Relaxed structures: InGa4AsSb4

Films of InGa4AsSb4 with (010) faces were cut to different thicknesses. Each has the bulk's composition, and bare surfaces. Indices refer to the conventional cell of the ordered crystal (Cm). The in-plane lattice was held at the bulk's, and all atoms relaxed.

The (010) surface of InGa4AsSb4 (Cm), 4.3 Å film, relaxed in HSE06:
20
Lattice="12.9848 -0.0047 0 -2.9147 10.218 0 0 0 15.1598" pbc="T T F"
Sb 11.444 0.706 6.041
Sb 6.917 6.535 6.036
Sb -0.217 4.807 6.112
Sb 5.435 2.556 6.329
As 1.236 8.765 6.582
Ga 11.004 3.095 7.104
In 6.7 9.104 7.167
Ga 5.202 4.999 7.324
Ga -0.456 7.153 7.315
Ga 3.814 0.793 7.486
Ga 8.849 5.899 7.674
Ga 7.494 2.041 7.845
Ga -2.748 10.11 7.835
In 1.665 3.997 7.993
Ga 3.054 8.206 8.056
As 9.185 3.653 8.578
Sb 10.47 7.663 8.83
Sb 4.818 9.913 9.048
Sb 1.882 1.429 9.124
Sb 3.494 5.818 9.118

The (010) surface of InGa4AsSb4 (Cm), 4.3 Å film, relaxed in PBEsol:
20
Lattice="12.9123 0.0009 0 -2.8941 10.1732 0 0 0 15.1598" pbc="T T F"
Sb 11.363 0.721 6.043
Sb -0.23 4.786 6.102
Sb 6.879 6.505 6.05
Sb 5.409 2.553 6.333
As 1.23 8.728 6.548
Ga 10.944 3.091 7.13
In 6.678 9.062 7.198
Ga 5.177 4.976 7.347
Ga -0.44 7.121 7.313
Ga 3.804 0.784 7.482
Ga 8.813 5.871 7.678
Ga 7.463 2.035 7.846
Ga -2.726 10.063 7.813
In 1.669 3.975 7.962
Ga 3.041 8.177 8.029
As 9.134 3.642 8.612
Sb 10.418 7.64 8.827
Sb 1.87 1.418 9.11
Sb 3.46 5.807 9.117
Sb 4.779 9.873 9.058

The (010) surface of InGa4AsSb4 (Cm), 4.3 Å film, relaxed in r2SCAN:
20
Lattice="12.9754 -0.0068 0 -2.9142 10.2041 0 0 0 15.1598" pbc="T T F"
Sb 11.441 0.708 6.043
Sb 6.903 6.521 6.035
Sb -0.219 4.808 6.107
Sb 5.424 2.547 6.34
As 1.233 8.752 6.607
Ga 11.002 3.093 7.098
In 6.698 9.09 7.174
Ga 5.196 4.987 7.326
Ga -0.453 7.141 7.322
Ga 3.809 0.787 7.499
Ga 8.84 5.886 7.661
Ga 7.492 2.036 7.838
Ga -2.749 10.093 7.834
In 1.668 3.992 7.986
Ga 3.057 8.199 8.062
As 9.178 3.646 8.552
Sb 10.454 7.646 8.819
Sb 1.873 1.422 9.124
Sb 3.496 5.813 9.117
Sb 4.811 9.907 9.053

The (010) surface of InGa4AsSb4 (Cm), 6.5 Å film, relaxed in HSE06:
30
Lattice="12.9848 -0.0047 0 -2.9147 10.218 0 0 0 17.3195" pbc="T T F"
Sb -0.171 4.731 6.121
Sb 11.648 0.706 6.215
Sb 7.353 6.404 6.208
Sb 5.819 2.458 6.259
As 1.412 8.647 6.424
In 6.716 9.071 6.801
Ga 5.274 4.952 6.911
Ga -0.504 7.216 6.945
Ga 3.887 0.773 6.965
Ga 10.891 3.127 6.964
Ga 12.638 0.127 8.66
Sb 1.968 1.479 8.66
Ga 7.058 2.203 8.66
As 9.165 3.632 8.66
In 1.088 4.198 8.66
Sb 3.443 5.777 8.66
Ga 8.447 6.043 8.66
Sb 10.536 7.766 8.66
Ga 2.494 8.321 8.66
Sb 4.732 9.814 8.66
Ga 3.887 0.773 10.355
Ga 10.891 3.127 10.356
Ga 5.274 4.952 10.409
Ga -0.504 7.216 10.375
In 6.716 9.071 10.519
As 1.412 8.647 10.896
Sb 11.648 0.706 11.105
Sb 5.819 2.458 11.06
Sb 7.353 6.404 11.112
Sb -0.171 4.731 11.198

The (010) surface of InGa4AsSb4 (Cm), 6.5 Å film, relaxed in PBEsol:
30
Lattice="12.9123 0.0009 0 -2.8941 10.1732 0 0 0 17.3195" pbc="T T F"
Sb -0.157 4.712 6.124
Sb 11.594 0.719 6.204
Sb 7.332 6.367 6.208
Sb 5.8 2.439 6.262
As 1.417 8.603 6.411
In 6.709 9.025 6.861
Ga 3.889 0.759 7.019
Ga 10.854 3.12 7.011
Ga 5.272 4.92 6.969
Ga -0.476 7.177 7.011
Ga 12.487 0.174 8.66
Sb 1.946 1.463 8.66
Ga 6.977 2.227 8.66
As 9.11 3.623 8.66
In 1.03 4.184 8.66
Sb 3.419 5.758 8.66
Ga 8.355 6.035 8.66
Sb 10.466 7.766 8.66
Ga 2.414 8.301 8.66
Sb 4.688 9.771 8.66
Ga 3.889 0.759 10.3
Ga 10.854 3.12 10.308
Ga -0.476 7.177 10.308
Ga 5.272 4.92 10.35
In 6.709 9.025 10.459
As 1.417 8.603 10.909
Sb 11.594 0.719 11.115
Sb 5.8 2.439 11.057
Sb 7.332 6.367 11.112
Sb -0.157 4.712 11.195

The (010) surface of InGa4AsSb4 (Cm), 6.5 Å film, relaxed in r2SCAN:
30
Lattice="12.9754 -0.0068 0 -2.9142 10.2041 0 0 0 17.3195" pbc="T T F"
Sb -0.183 4.733 6.116
Sb 11.643 0.71 6.215
Sb 7.353 6.382 6.209
Sb 5.815 2.449 6.261
As 1.406 8.634 6.431
In 6.714 9.053 6.802
Ga 5.274 4.94 6.913
Ga -0.506 7.211 6.948
Ga 3.888 0.767 6.969
Ga 10.879 3.124 6.964
Ga 12.627 0.129 8.66
Sb 1.97 1.477 8.66
Ga 7.056 2.2 8.66
As 9.161 3.623 8.66
In 1.075 4.2 8.66
Sb 3.445 5.77 8.66
Ga 8.444 6.027 8.66
Sb 10.526 7.756 8.66
Ga 2.487 8.311 8.66
Sb 4.725 9.799 8.66
Ga 3.888 0.767 10.351
Ga 10.879 3.124 10.355
Ga 5.274 4.94 10.406
Ga -0.506 7.211 10.372
In 6.714 9.053 10.518
As 1.406 8.634 10.889
Sb 11.643 0.71 11.104
Sb 5.815 2.449 11.058
Sb 7.353 6.382 11.11
Sb -0.183 4.733 11.203

The (010) surface of InGa4AsSb4 (Cm), 8.6 Å film, relaxed in HSE06:
40
Lattice="12.9848 -0.0047 0 -2.9147 10.218 0 0 0 19.4793" pbc="T T F"
Sb -0.231 4.728 6.031
Sb 11.632 0.702 6.203
Sb 5.812 2.471 6.217
Sb 7.386 6.414 6.178
As 1.433 8.632 6.423
In 6.767 9.047 6.944
Ga 3.958 0.744 7.048
Ga 5.35 4.954 6.99
Ga -0.442 7.175 7.019
Ga 10.947 3.105 7.09
In 1.242 4.128 8.389
Ga 12.787 0.049 8.522
Ga 7.141 2.204 8.531
Ga 8.567 6.018 8.553
Ga 2.585 8.292 8.59
Sb 2.063 1.439 8.719
Sb 3.509 5.771 8.693
Sb 4.769 9.82 8.735
As 9.222 3.608 8.767
Sb 10.647 7.719 8.751
Sb 5.612 2.612 10.728
Sb -0.266 4.713 10.744
As 1.272 8.719 10.712
Sb 11.458 0.659 10.786
Sb 7.098 6.545 10.76
Ga 3.532 0.911 10.926
Ga 10.534 3.181 10.89
Ga -0.809 7.316 10.948
Ga 4.837 5.161 10.957
In 6.277 9.235 11.09
Ga 8.993 5.85 12.431
Ga 2.997 8.216 12.39
Ga 7.507 2.063 12.46
In 1.732 3.941 12.535
Ga -2.599 10.065 12.489
As 9.383 3.521 13.056
Sb 2.351 1.307 13.301
Sb 3.682 5.813 13.276
Sb -2.138 7.583 13.262
Sb 4.804 9.835 13.449

The (010) surface of InGa4AsSb4 (Cm), 8.6 Å film, relaxed in PBEsol:
40
Lattice="12.9123 0.0009 0 -2.8941 10.1732 0 0 0 19.4793" pbc="T T F"
Sb -0.242 4.71 6.026
Sb 11.572 0.719 6.213
Sb 5.788 2.457 6.229
Sb 7.369 6.38 6.2
As 1.433 8.587 6.412
Ga 5.339 4.927 7.019
Ga -0.435 7.142 7.035
In 6.755 9.006 6.987
Ga 3.948 0.73 7.069
Ga 10.89 3.104 7.119
In 1.221 4.112 8.381
Ga 12.696 0.056 8.529
Ga 7.101 2.209 8.539
Ga 8.521 5.996 8.575
Ga 2.562 8.262 8.582
Sb 2.043 1.429 8.716
Sb 3.486 5.752 8.692
Sb 4.738 9.785 8.748
As 9.169 3.599 8.789
Sb 10.587 7.694 8.76
Sb 5.578 2.607 10.719
Sb -0.272 4.698 10.731
As 1.266 8.686 10.691
Sb 11.389 0.666 10.787
Sb 7.052 6.516 10.763
Ga 3.512 0.909 10.904
Ga 10.465 3.176 10.898
Ga -0.802 7.295 10.94
Ga 4.793 5.142 10.95
In 6.23 9.199 11.098
Ga 7.469 2.056 12.444
Ga 8.957 5.817 12.41
Ga 2.987 8.19 12.36
In 1.746 3.919 12.493
Ga -2.564 10.013 12.461
As 9.336 3.501 13.067
Sb 2.36 1.293 13.279
Sb 3.669 5.805 13.266
Sb -2.115 7.543 13.251
Sb 4.767 9.797 13.453

The (010) surface of InGa4AsSb4 (Cm), 8.6 Å film, relaxed in r2SCAN:
40
Lattice="12.9754 -0.0068 0 -2.9142 10.2041 0 0 0 19.4793" pbc="T T F"
Sb -0.246 4.731 6.024
Sb 11.63 0.708 6.213
Sb 5.81 2.459 6.224
Sb 7.393 6.392 6.186
As 1.429 8.618 6.433
In 6.768 9.03 6.945
Ga 3.956 0.736 7.049
Ga 5.352 4.94 6.985
Ga -0.446 7.17 7.016
Ga 10.932 3.106 7.088
In 1.232 4.125 8.384
Ga 12.771 0.049 8.535
Ga 7.137 2.203 8.54
Ga 8.562 6.004 8.565
Ga 2.58 8.282 8.594
Sb 2.06 1.433 8.711
Sb 3.509 5.764 8.678
Sb 10.638 7.708 8.747
Sb 4.762 9.807 8.732
As 9.216 3.6 8.767
Sb 5.607 2.609 10.732
Sb -0.268 4.708 10.747
As 1.271 8.705 10.712
Sb 11.454 0.659 10.801
Sb 7.091 6.531 10.768
Ga 3.532 0.905 10.914
Ga 10.525 3.176 10.885
Ga 4.826 5.154 10.944
Ga -0.808 7.309 10.939
In 6.263 9.224 11.096
Ga 8.986 5.835 12.43
Ga 2.987 8.211 12.391
Ga 7.499 2.065 12.463
In 1.738 3.931 12.534
Ga -2.593 10.045 12.494
As 9.374 3.512 13.046
Sb 2.362 1.293 13.293
Sb 3.685 5.814 13.267
Sb -2.135 7.565 13.255
Sb 4.784 9.83 13.456
